Relaxed structures: VO2

Biaxial strain was applied to VO2 in the (100) plane. Positive strain is tensile. The atoms and the rest of the lattice relaxed, so that the only stress is the imposed one.

VO2 (P42/mnm), -1.6% biaxial strain in the (100) plane, spin-polarized, relaxed in PBEsol (VASP):
{"group": "Pnnm", "cell": {"a": 4.467, "b": 4.625, "c": 2.762}, "sites": [["O", "4g", 0.2119, 0.8069, 0.5], ["V", "2a", 0, 0, 0]]}

VO2 (P42/mnm), -0.8% biaxial strain in the (100) plane, spin-polarized, relaxed in PBEsol (VASP):
{"group": "Pnnm", "cell": {"a": 4.504, "b": 4.584, "c": 2.784}, "sites": [["O", "4g", 0.2063, 0.8029, 0.5], ["V", "2a", 0, 0, 0]]}

VO2 (P42/mnm), +0.8% biaxial strain in the (100) plane, spin-polarized, relaxed in PBEsol (VASP):
{"group": "Pnnm", "cell": {"a": 4.494, "b": 4.576, "c": 2.829}, "sites": [["O", "4g", 0.2048, 0.8036, 0.5], ["V", "2a", 0, 0, 0]]}

VO2 (P42/mnm), +1.6% biaxial strain in the (100) plane, spin-polarized, relaxed in PBEsol (VASP):
{"group": "Pnnm", "cell": {"a": 4.449, "b": 4.613, "c": 2.851}, "sites": [["O", "4g", 0.2079, 0.8076, 0.5], ["V", "2a", 0, 0, 0]]}

VO2 (P42/mnm), +1.6% biaxial strain in the (100) plane, spin-polarized, relaxed in PBE (Quantum ESPRESSO):
{"group": "Pnnm", "cell": {"a": 4.5, "b": 4.659, "c": 2.886}, "sites": [["O", "4g", 0.2055, 0.8074, 0.5], ["V", "2a", 0, 0, 0]]}

VO2 (P42/mnm), +1.6% biaxial strain in the (100) plane, other dimensions held, spin-polarized, relaxed in PBEsol (VASP):
{"group": "Pnnm", "cell": {"a": 4.54, "b": 4.613, "c": 2.851}, "sites": [["O", "4g", 0.202, 0.8031, 0.5], ["V", "2a", 0, 0, 0]]}
